Relaxed structures: Pd3Cu

Films of Pd3Cu with (100) faces were cut to different thicknesses. Each has the bulk's composition, and bare surfaces. The in-plane lattice was held at the bulk's, and all atoms relaxed.

The (100) surface of Pd3Cu (I4/mmm), 3.8 Å film, relaxed in PBEsol (GPAW):
8
Lattice="7.7208 0 0 0 3.795 0 0 0 14.8943" pbc="T T F"
Pd 1.944 0 6.502
Pd 5.777 0 6.502
Pd 0 1.897 6.505
Cu 3.86 1.897 6.651
Cu 0 0 8.244
Pd 3.86 0 8.389
Pd 1.917 1.897 8.392
Pd 5.804 1.897 8.392

The (100) surface of Pd3Cu (I4/mmm), 5.7 Å film, relaxed in PBEsol (GPAW):
12
Lattice="7.7208 0 0 0 3.795 0 0 0 16.7886" pbc="T T F"
Pd 1.908 0 6.496
Pd 5.813 0 6.496
Pd 0 1.897 6.546
Cu 3.86 1.897 6.624
Cu 0 0 8.394
Pd 3.86 0 8.394
Pd 1.93 1.897 8.394
Pd 5.791 1.897 8.394
Pd 0 1.897 10.243
Cu 3.86 1.897 10.165
Pd 1.908 0 10.293
Pd 5.813 0 10.293

The (100) surface of Pd3Cu (I4/mmm), 7.6 Å film, relaxed in PBEsol (GPAW):
16
Lattice="7.7208 0 0 0 3.795 0 0 0 18.6828" pbc="T T F"
Pd 1.923 0 6.504
Pd 5.798 0 6.504
Pd 0 1.897 6.533
Cu 3.86 1.897 6.614
Cu 0 0 8.385
Pd 3.86 0 8.394
Pd 1.927 1.897 8.399
Pd 5.793 1.897 8.399
Pd 1.933 0 10.284
Pd 5.788 0 10.284
Pd 0 1.897 10.289
Cu 3.86 1.897 10.298
Cu 0 0 12.068
Pd 3.86 0 12.15
Pd 1.938 1.897 12.179
Pd 5.783 1.897 12.179
